Relaxed structures: HfSnS4

One point defect at a time was put into HfSnS4: S vacancy (site 1 of 4); S vacancy (site 3 of 4); Sn vacancy. The perfect cell has 24 atoms. Its lattice was held, and the atoms relaxed.

A neutral S vacancy (site 1 of 4) in HfSnS4 (P3m1), 24-atom cell, relaxed in r2SCAN+D3(BJ) (VASP):
23
Lattice="3.6399 -6.3044 0 -7.2797 0 0 0 0 -11.8858" pbc="T T T"
S -0.015 -6.301 -11.832
S 3.613 -6.301 -11.847
S -1.841 -3.139 -11.847
S 1.797 -3.144 -11.816
Hf -1.839 -5.248 -10.424
Hf 1.798 -5.248 -10.401
Hf -3.661 -2.094 -10.401
Hf -0.018 -2.096 -10.41
S -3.653 -4.201 -8.988
S -0.03 -4.2 -8.988
S -5.482 -1.035 -8.988
S -1.834 -1.048 -8.985
S 1.807 -3.151 -6.01
S -1.797 -3.172 -5.877
S -3.33 -0.185 -5.935
S -7.256 -0.018 -5.877
Sn -0.003 -4.383 -4.722
Sn -5.31 -0.967 -4.722
Sn -3.657 -4.199 -4.447
Sn -1.617 -1.173 -3.874
S -1.814 -5.263 -3.046
S 1.642 -4.977 -2.971
S -3.974 -2.094 -2.971

A neutral S vacancy (site 1 of 4) in HfSnS4 (P3m1), 24-atom cell, relaxed in rev-vdW-DF2 (VASP):
23
Lattice="3.6504 -6.3226 0 -7.3007 0 0 0 0 -11.8139" pbc="T T T"
S -0.012 -6.321 -11.777
S 3.624 -6.319 -11.795
S 1.804 -3.155 -11.758
S -1.847 -3.149 -11.795
Hf -1.842 -5.265 -10.359
Hf 1.805 -5.265 -10.332
Hf -3.669 -2.1 -10.332
Hf -0.016 -2.104 -10.348
S -3.66 -4.215 -8.91
S -0.03 -4.212 -8.911
S -1.836 -1.053 -8.908
S -5.498 -1.037 -8.911
S 1.821 -3.164 -6.021
S -1.805 -3.172 -5.876
S -3.32 -0.196 -5.92
S -7.286 -0.021 -5.876
Sn -0.001 -4.391 -4.701
Sn -5.328 -0.973 -4.701
Sn -3.669 -4.21 -4.422
Sn -1.627 -1.174 -3.834
S -1.821 -5.277 -2.998
S 1.637 -4.976 -2.915
S -4.003 -2.099 -2.915

A neutral S vacancy (site 3 of 4) in HfSnS4 (P3m1), 24-atom cell, spin-polarized, relaxed in r2SCAN+D3(BJ) (VASP):
{"group": "P3m1", "cell": {"a": 7.28, "c": 11.886}, "sites": [["Hf", "1b", "1/3", "2/3", 0.8771], ["Hf", "3d", 0.3433, 0.1716, 0.8719], ["S", "1a", 0, 0, 0.4993], ["S", "1b", "1/3", "2/3", 0.2517], ["S", "1c", "2/3", "1/3", 0.75], ["S", "3d", 0.1652, 0.3304, 0.758], ["S", "3d", 0.3322, 0.1661, 0.2511], ["S", "3d", 0.5005, 0.001, 0.4988], ["S", "3d", 0.5018, 0.0037, 0.9957], ["Sn", "1c", "2/3", "1/3", 0.3742], ["Sn", "3d", 0.1666, 0.3331, 0.3754]]}

A neutral S vacancy (site 3 of 4) in HfSnS4 (P3m1), 24-atom cell, spin-polarized, relaxed in rev-vdW-DF2 (VASP):
{"group": "P3m1", "cell": {"a": 7.301, "c": 11.814}, "sites": [["Hf", "1c", "2/3", "1/3", 0.8764], ["Hf", "3d", 0.1611, 0.3223, 0.8721], ["S", "1a", 0, 0, 0.7482], ["S", "1b", "1/3", "2/3", 0.5027], ["S", "1c", "2/3", "1/3", 0.2489], ["S", "3d", 0.0039, 0.5019, 0.7565], ["S", "3d", 0.1679, 0.3357, 0.248], ["S", "3d", 0.3298, 0.1649, 0.9973], ["S", "3d", 0.333, 0.1665, 0.5021], ["Sn", "1a", 0, 0, 0.3739], ["Sn", "3d", 0.0003, 0.5002, 0.3756]]}

A neutral Sn vacancy in HfSnS4 (P3m1), 24-atom cell, relaxed in r2SCAN+D3(BJ) (VASP):
23
Lattice="3.6399 -6.3044 0 -7.2797 0 0 0 0 -11.8858" pbc="T T T"
S -5.429 -3.193 -11.807
S -1.804 -3.187 -11.826
S -3.626 -0.045 -11.815
S 0.017 -0.035 -11.817
Hf -1.801 -5.291 -10.396
Hf 1.843 -5.289 -10.389
Hf -3.625 -2.145 -10.389
Hf 0.019 -2.137 -10.407
S -3.611 -4.249 -8.959
S 0.02 -4.23 -8.983
S -5.445 -1.09 -8.964
S -1.804 -1.09 -8.976
S -0.802 -5.675 -6.09
S -5.316 -3.37 -5.955
S -0.37 -0.476 -5.84
S -1.876 -1.926 -5.569
Sn -5.354 -1.154 -4.609
Sn -3.921 -4.605 -4.285
Sn 0.005 -4.23 -4.227
S -2.944 -1.992 -3.794
S 1.651 -5.452 -2.869
S -1.964 -5.273 -2.942
S 0.453 -2.178 -2.934

A neutral Sn vacancy in HfSnS4 (P3m1), 24-atom cell, relaxed in rev-vdW-DF2 (VASP):
23
Lattice="3.6504 -6.3226 0 -7.3007 0 0 0 0 -11.8139" pbc="T T T"
S -1.812 -3.196 -11.777
S 1.85 -3.203 -11.757
S -3.641 -0.045 -11.767
S 0.011 -0.037 -11.766
Hf -1.811 -5.307 -10.336
Hf 1.845 -5.304 -10.328
Hf -3.642 -2.153 -10.333
Hf 0.013 -2.143 -10.341
S -3.625 -4.261 -8.887
S 0.015 -4.245 -8.91
S -5.462 -1.093 -8.892
S -1.816 -1.094 -8.904
S -0.856 -5.671 -6.082
S -5.336 -3.365 -5.944
S -0.332 -0.473 -5.836
S -1.896 -1.912 -5.573
Sn -5.351 -1.163 -4.542
Sn -3.902 -4.631 -4.279
Sn 0.004 -4.239 -4.201
S -2.909 -1.991 -3.746
S 1.663 -5.493 -2.852
S -1.95 -5.309 -2.863
S 0.42 -2.181 -2.874
